Relaxed structures: K2HTiF7

In K2HTiF7, one F atom in 28 (site 2 of 5) was replaced by O, S or Cl. All runs used one cell of 44 atoms, in which the atoms and the lattice relaxed.

K2HTiF7 (P21/m), relaxed in HSE06:
{"group": "P2_1/m", "cell": {"a": 6.159, "b": 6.028, "c": 9.237, "beta": 99.13}, "sites": [["F", "2e", 0.1982, 0.75, 0.0314], ["F", "2e", 0.221, 0.25, 0.5096], ["F", "2e", 0.3956, 0.25, 0.919], ["F", "4f", 0.0911, 0.0323, 0.7217], ["F", "4f", 0.4909, 0.5318, 0.3082], ["H", "2e", 0.3552, 0.75, 0.0428], ["K", "2e", 0.1787, 0.25, 0.1656], ["K", "2e", 0.2429, 0.75, 0.4963], ["Ti", "2e", 0.3001, 0.25, 0.7132]]}

K2HTiF7 (P21/m), relaxed in PBEsol:
{"group": "P2_1/m", "cell": {"a": 6.118, "b": 5.912, "c": 9.159, "beta": 99.44}, "sites": [["F", "2e", 0.1943, 0.75, 0.0373], ["F", "2e", 0.2179, 0.25, 0.506], ["F", "2e", 0.4033, 0.25, 0.9208], ["F", "4f", 0.0918, 0.0276, 0.7223], ["F", "4f", 0.4875, 0.5273, 0.3105], ["H", "2e", 0.3571, 0.75, 0.0472], ["K", "2e", 0.1769, 0.25, 0.1608], ["K", "2e", 0.2411, 0.75, 0.4942], ["Ti", "2e", 0.3017, 0.25, 0.7114]]}

K2HTiF7 (P21/m), relaxed in r2SCAN:
{"group": "P2_1/m", "cell": {"a": 6.244, "b": 5.903, "c": 8.8, "beta": 99.75}, "sites": [["F", "2e", 0.1909, 0.75, 0.0422], ["F", "2e", 0.2144, 0.25, 0.4989], ["F", "2e", 0.4078, 0.25, 0.9297], ["F", "4f", 0.0984, 0.0272, 0.7262], ["F", "4f", 0.4907, 0.527, 0.3119], ["H", "2e", 0.3448, 0.75, 0.0424], ["K", "2e", 0.1786, 0.25, 0.1663], ["K", "2e", 0.2344, 0.75, 0.4905], ["Ti", "2e", 0.3043, 0.25, 0.7134]]}

O substituting for F (site 2 of 5) in K2HTiF7 (P21/m), 1 in 28, spin-polarized, relaxed in HSE06:
44
Lattice="6.168 6.0297 0.0313 6.168 -6.0297 0.0313 -4.6273 0 -9.1632" pbc="T T T"
F 2.724 -4.664 -8.845
H -2.499 1.427 -8.752
F 2.724 1.65 -8.845
H 3.669 1.588 -8.721
F -1.031 1.494 -8.398
F 5.137 1.521 -8.367
K 2.368 -1.507 -7.596
K 2.366 4.522 -7.599
F 0.549 -3.219 -6.585
F 0.549 0.204 -6.585
F 6.699 0.188 -6.553
F 0.531 2.827 -6.584
Ti -0.761 1.507 -6.516
Ti 5.407 1.508 -6.485
F 4.081 -3.214 -6.309
F -2.074 0.187 -6.322
F 4.081 0.199 -6.309
F 4.094 2.828 -6.29
F -0.586 1.512 -4.658
K 2.271 1.524 -4.598
F 5.582 1.503 -4.627
K 8.439 1.491 -4.566
K -0.75 -1.507 -4.539
F 2.129 -1.507 -4.518
K 5.437 -1.507 -4.511
F 8.292 -1.507 -4.432
F 3.604 -2.838 -2.804
F 3.604 -0.177 -2.804
F 9.782 -0.194 -2.753
F 3.614 3.209 -2.784
Ti 2.294 -1.507 -2.654
Ti 8.46 -1.507 -2.571
F 0.999 -0.193 -2.552
F 7.162 -2.823 -2.513
F 7.162 -0.192 -2.513
F 7.167 3.208 -2.521
K 5.331 -4.518 -1.482
K 5.331 1.503 -1.482
O 2.62 -1.507 -0.697
F 8.717 -1.507 -0.691
H 4.084 -1.507 -0.408
F 5.058 -1.507 -0.294
H 10.196 -1.507 -0.329
F 4.977 4.522 -0.252

O substituting for F (site 2 of 5) in K2HTiF7 (P21/m), 1 in 28, spin-polarized, relaxed in PBEsol:
44
Lattice="6.1471 5.9182 0.0163 6.1471 -5.9182 0.0163 -4.5916 0 -9.0128" pbc="T T T"
F 2.697 -4.551 -8.657
F 2.697 1.592 -8.657
H -2.469 1.418 -8.578
H 3.678 1.541 -8.562
F -1.057 1.469 -8.294
F 5.09 1.49 -8.278
K 2.371 -1.48 -7.53
K 2.377 4.439 -7.533
F 0.551 -3.133 -6.497
F 0.551 0.174 -6.497
F 6.684 0.157 -6.476
F 0.537 2.802 -6.492
Ti -0.757 1.481 -6.399
Ti 5.39 1.478 -6.383
F 4.062 -3.126 -6.196
F -2.075 0.161 -6.198
F 4.062 0.167 -6.196
F 4.072 2.798 -6.182
K 2.261 1.495 -4.556
K -0.726 -1.48 -4.451
F 2.108 -1.48 -4.49
F -0.555 1.483 -4.542
F 5.592 1.476 -4.526
K 8.408 1.465 -4.54
K 5.439 -1.48 -4.426
F 8.263 -1.48 -4.431
F 3.61 -2.815 -2.783
F 9.781 -0.164 -2.762
F 3.61 -0.144 -2.783
F 3.634 3.123 -2.778
Ti 2.294 -1.48 -2.623
Ti 8.457 -1.48 -2.571
F 7.157 -2.798 -2.49
F 1.002 -0.161 -2.488
F 7.157 -0.161 -2.49
F 7.149 3.121 -2.471
K 5.318 -4.423 -1.428
K 5.318 1.464 -1.428
O 2.678 -1.48 -0.69
F 8.741 -1.48 -0.679
H 4.06 -1.48 -0.461
F 5.081 -1.48 -0.371
H 10.164 -1.48 -0.385
F 4.997 4.439 -0.315

O substituting for F (site 2 of 5) in K2HTiF7 (P21/m), 1 in 28, spin-polarized, relaxed in r2SCAN:
44
Lattice="6.2847 5.8855 0.0256 6.2847 -5.8855 0.0256 -4.7089 0 -8.6499" pbc="T T T"
H -2.635 1.466 -8.254
F 2.688 -4.43 -8.215
F 2.688 1.487 -8.215
H 3.65 1.477 -8.228
F -1.137 1.456 -8.041
F 5.147 1.487 -8.015
K 2.42 -1.471 -7.198
K 2.409 4.414 -7.16
F 0.502 -3.099 -6.284
F 0.502 0.157 -6.284
F 6.782 0.158 -6.258
F 0.497 2.785 -6.283
Ti -0.804 1.467 -6.163
Ti 5.48 1.476 -6.137
F 4.165 -3.101 -5.916
F -2.121 0.154 -5.931
F 4.165 0.159 -5.916
F 4.163 2.789 -5.906
K 2.263 1.481 -4.41
K 8.548 1.462 -4.384
F 2.106 -1.471 -4.35
F 8.413 -1.471 -4.295
F -0.548 1.468 -4.305
F 5.737 1.474 -4.279
K -0.706 -1.471 -4.225
K 5.592 -1.471 -4.191
F 3.676 -2.802 -2.688
F 9.98 -0.157 -2.654
F 3.676 -0.14 -2.688
F 3.695 3.099 -2.68
Ti 2.367 -1.471 -2.488
Ti 8.661 -1.471 -2.432
F 7.36 -2.791 -2.327
F 1.076 -0.152 -2.318
F 7.36 -0.152 -2.327
F 7.36 3.095 -2.292
K 5.431 -4.399 -1.401
K 5.431 1.456 -1.401
F 8.98 -1.471 -0.558
O 2.784 -1.471 -0.549
H 4.243 -1.471 -0.412
F 5.239 -1.471 -0.426
F 5.159 4.414 -0.364
H 10.483 -1.471 -0.326

S substituting for F (site 2 of 5) in K2HTiF7 (P21/m), 1 in 28, spin-polarized, relaxed in HSE06:
44
Lattice="6.2374 6.0453 -0.0873 6.2374 -6.0453 -0.0873 -4.5048 0 -9.3624" pbc="T T T"
F 2.858 -4.206 -9.169
F 2.858 1.184 -9.169
H 3.797 1.288 -9.007
H -2.441 1.734 -8.92
F 5.234 1.441 -8.602
F -1.003 1.581 -8.514
K 2.498 -1.511 -7.784
K 2.301 4.534 -7.553
F 0.543 -3.194 -6.788
F 0.543 0.172 -6.788
F 6.821 0.226 -6.733
Ti 5.498 1.532 -6.733
Ti -0.74 1.49 -6.645
F 0.584 2.797 -6.646
F 4.148 2.81 -6.559
F 4.209 -3.213 -6.493
F -2.089 0.212 -6.471
F 4.209 0.19 -6.493
K 8.603 1.494 -4.883
F 5.693 1.599 -4.874
F 2.207 -1.511 -4.759
F 8.559 -1.511 -4.765
F -0.545 1.423 -4.786
K 2.365 1.528 -4.796
K 5.517 4.534 -4.782
K 5.589 -1.511 -4.74
F 10.001 -0.194 -3.058
F 3.723 -2.827 -3.044
F 3.723 -0.195 -3.044
F 3.764 3.217 -2.971
F 7.376 -2.828 -2.886
Ti 2.401 -1.511 -2.903
Ti 8.681 -1.511 -2.885
F 7.376 -0.194 -2.886
F 7.352 3.209 -2.878
F 1.114 -0.187 -2.791
K 5.543 -4.509 -1.778
K 5.543 1.486 -1.778
F 8.913 -1.511 -1.023
F 5.563 -1.511 -0.66
H 4.596 -1.511 -0.554
H 10.36 -1.511 -0.565
S 2.675 -1.511 -0.457
F 5.059 4.534 -0.289

S substituting for F (site 2 of 5) in K2HTiF7 (P21/m), 1 in 28, spin-polarized, relaxed in PBEsol:
44
Lattice="6.2251 5.9377 -0.0805 6.2251 -5.9377 -0.0805 -4.5036 0 -9.1252" pbc="T T T"
F 2.811 -4.213 -8.865
F 2.811 1.244 -8.865
H 3.788 1.332 -8.753
H -2.437 1.637 -8.672
F -1.036 1.518 -8.366
F 5.189 1.45 -8.447
K 2.521 -1.484 -7.641
K 2.284 4.453 -7.416
F 0.544 -3.101 -6.648
F 0.544 0.132 -6.648
F 6.798 0.207 -6.589
Ti 5.481 1.524 -6.558
Ti -0.744 1.445 -6.477
F 0.573 2.762 -6.508
F 4.128 2.8 -6.368
F 4.19 -3.147 -6.319
F -2.097 0.169 -6.288
F 4.19 0.178 -6.319
K 8.565 1.474 -4.772
F 2.172 -1.484 -4.671
F 8.491 -1.484 -4.685
K 2.34 1.495 -4.692
F 5.707 1.586 -4.702
K 5.584 -1.484 -4.597
F -0.519 1.383 -4.622
K 5.525 4.453 -4.616
F 3.73 -2.805 -2.977
F 3.73 -0.164 -2.977
F 9.977 -0.169 -2.993
F 3.752 3.138 -2.912
F 7.349 -2.809 -2.781
Ti 2.406 -1.484 -2.812
Ti 8.649 -1.484 -2.809
F 7.349 -0.16 -2.781
F 1.118 -0.159 -2.662
F 7.343 3.128 -2.743
K 5.503 -4.433 -1.659
K 5.503 1.464 -1.659
F 8.913 -1.484 -0.929
F 5.588 -1.484 -0.702
H 4.587 -1.484 -0.555
H 10.32 -1.484 -0.578
S 2.759 -1.484 -0.389
F 5.07 4.453 -0.352

S substituting for F (site 2 of 5) in K2HTiF7 (P21/m), 1 in 28, spin-polarized, relaxed in r2SCAN:
44
Lattice="6.2955 5.9193 -0.0456 6.2955 -5.9193 -0.0456 -4.6024 0 -8.8657" pbc="T T T"
F 2.795 -4.193 -8.556
F 2.795 1.233 -8.556
H 3.754 1.3 -8.514
H -2.542 1.659 -8.469
F 5.237 1.415 -8.239
F -1.059 1.544 -8.193
K 2.525 -1.48 -7.385
K 2.284 4.439 -7.158
F 0.505 -3.092 -6.485
F 0.505 0.132 -6.485
F 6.835 0.197 -6.371
Ti 5.511 1.51 -6.354
Ti -0.784 1.449 -6.308
F 0.54 2.762 -6.325
F 4.156 2.783 -6.166
F 4.224 -3.124 -6.105
F -2.14 0.177 -6.121
F 4.224 0.165 -6.105
F 2.142 -1.48 -4.551
K 2.316 1.491 -4.553
K 8.611 1.468 -4.599
F 8.559 -1.48 -4.507
F 5.748 1.584 -4.494
K 5.648 -1.48 -4.387
F -0.548 1.376 -4.449
K 5.575 4.439 -4.424
F 3.732 -2.803 -2.893
F 3.732 -0.157 -2.893
F 10.051 -0.168 -2.814
F 3.755 3.128 -2.769
Ti 2.413 -1.48 -2.693
F 7.425 -2.813 -2.615
Ti 8.719 -1.48 -2.626
F 7.425 -0.147 -2.615
F 7.419 3.116 -2.569
F 1.123 -0.156 -2.523
K 5.503 -4.423 -1.57
K 5.503 1.463 -1.57
F 5.689 -1.48 -0.745
F 8.966 -1.48 -0.749
H 4.72 -1.48 -0.545
H 10.458 -1.48 -0.44
S 2.871 -1.48 -0.281
F 5.121 4.439 -0.327

Cl substituting for F (site 2 of 5) in K2HTiF7 (P21/m), 1 in 28, relaxed in HSE06:
44
Lattice="6.1926 6.0297 -0.0299 6.1926 -6.0297 -0.0299 -4.5549 0 -9.3837" pbc="T T T"
F 2.779 -4.209 -9.116
F 2.779 1.195 -9.116
H 3.718 1.306 -8.978
H -2.474 1.709 -8.948
F 5.178 1.401 -8.562
F -1.015 1.614 -8.532
K 2.49 -1.507 -7.794
K 2.263 4.522 -7.579
F 0.52 -3.18 -6.827
F 0.52 0.165 -6.827
F 6.754 0.22 -6.676
Ti -0.758 1.485 -6.665
Ti 5.434 1.53 -6.695
F 0.561 2.795 -6.646
F -2.108 0.205 -6.507
F 4.084 2.81 -6.537
F 4.143 -3.208 -6.434
F 4.143 0.194 -6.434
F -0.558 1.392 -4.81
K 2.306 1.535 -4.759
K 8.499 1.48 -4.789
F 5.634 1.623 -4.84
F 2.135 -1.507 -4.699
K 5.519 -1.507 -4.683
K 5.429 4.522 -4.719
F 8.43 -1.507 -4.647
F 3.66 -2.814 -3.014
F 3.66 -0.201 -3.014
Ti 2.333 -1.507 -2.865
F 9.879 -0.191 -2.946
F 3.686 3.206 -2.916
F 7.256 -2.825 -2.756
Ti 8.558 -1.507 -2.768
F 1.042 -0.194 -2.754
F 7.256 -0.19 -2.756
F 7.234 3.209 -2.784
K 5.42 -4.516 -1.626
K 5.42 1.501 -1.626
F 8.812 -1.507 -0.9
F 5.454 -1.507 -0.557
Cl 2.601 -1.507 -0.484
H 4.501 -1.507 -0.471
H 10.267 -1.507 -0.468
F 5.015 4.522 -0.265

Cl substituting for F (site 2 of 5) in K2HTiF7 (P21/m), 1 in 28, relaxed in PBEsol:
44
Lattice="6.1414 5.9351 -0.0435 6.1414 -5.9351 -0.0435 -4.4974 0 -9.2606" pbc="T T T"
F 2.762 -4.156 -8.977
F 2.762 1.188 -8.977
H 3.734 1.296 -8.85
H -2.407 1.672 -8.806
F 5.135 1.385 -8.5
F -1.006 1.582 -8.456
K 2.486 -1.484 -7.751
K 2.25 4.451 -7.537
F 0.537 -3.105 -6.747
F 0.537 0.137 -6.747
F 6.717 0.197 -6.602
Ti -0.745 1.455 -6.571
Ti 5.396 1.513 -6.614
F 0.576 2.77 -6.558
F 4.043 2.795 -6.46
F 4.101 -3.14 -6.36
F -2.098 0.173 -6.417
F 4.101 0.172 -6.36
K 8.438 1.457 -4.757
F 5.594 1.604 -4.757
F 2.123 -1.484 -4.686
F -0.548 1.363 -4.713
K 2.297 1.51 -4.713
K 5.394 4.451 -4.657
K 5.483 -1.484 -4.632
F 8.372 -1.484 -4.644
F 3.659 -2.792 -2.995
F 3.659 -0.175 -2.995
F 9.821 -0.165 -2.938
F 3.68 3.133 -2.894
Ti 2.327 -1.484 -2.846
Ti 8.496 -1.484 -2.765
F 7.175 3.133 -2.763
F 7.193 -2.804 -2.744
F 1.034 -0.166 -2.72
F 7.193 -0.164 -2.744
K 5.381 -4.442 -1.572
K 5.381 1.475 -1.572
F 8.762 -1.484 -0.882
F 5.42 -1.484 -0.607
Cl 2.612 -1.484 -0.467
H 4.439 -1.484 -0.507
H 10.163 -1.484 -0.517
F 4.995 4.451 -0.314

Cl substituting for F (site 2 of 5) in K2HTiF7 (P21/m), 1 in 28, relaxed in r2SCAN:
44
Lattice="6.2266 5.9344 -0.0143 6.2266 -5.9344 -0.0143 -4.6017 0 -8.9693" pbc="T T T"
F 2.758 -4.187 -8.653
F 2.758 1.22 -8.653
H 3.712 1.307 -8.593
H -2.514 1.66 -8.579
F 5.208 1.364 -8.265
F -1.018 1.603 -8.251
K 2.489 -1.484 -7.45
K 2.251 4.451 -7.227
F 0.504 -3.105 -6.531
F 0.504 0.138 -6.531
Ti -0.787 1.459 -6.373
Ti 5.44 1.508 -6.387
F 6.769 0.197 -6.349
F 0.543 2.77 -6.335
F -2.14 0.177 -6.233
F 4.087 2.79 -6.247
F 4.147 -3.133 -6.138
F 4.147 0.166 -6.138
F 2.121 -1.484 -4.563
K 2.285 1.508 -4.562
K 8.511 1.46 -4.576
F 8.477 -1.484 -4.483
F -0.598 1.364 -4.508
F 5.629 1.603 -4.522
K 5.462 4.451 -4.458
K 5.561 -1.484 -4.428
F 3.679 -2.794 -2.897
F 3.679 -0.173 -2.897
F 9.915 -0.166 -2.764
F 3.689 3.133 -2.75
Ti 2.351 -1.484 -2.723
F 7.284 -2.806 -2.605
Ti 8.589 -1.484 -2.597
F 1.053 -0.167 -2.59
F 7.284 -0.161 -2.605
F 7.28 3.135 -2.604
K 5.41 -4.438 -1.523
K 5.41 1.471 -1.523
F 8.826 -1.484 -0.721
F 5.532 -1.484 -0.632
H 4.58 -1.484 -0.478
Cl 2.71 -1.484 -0.358
H 10.326 -1.484 -0.385
F 5.055 4.451 -0.283
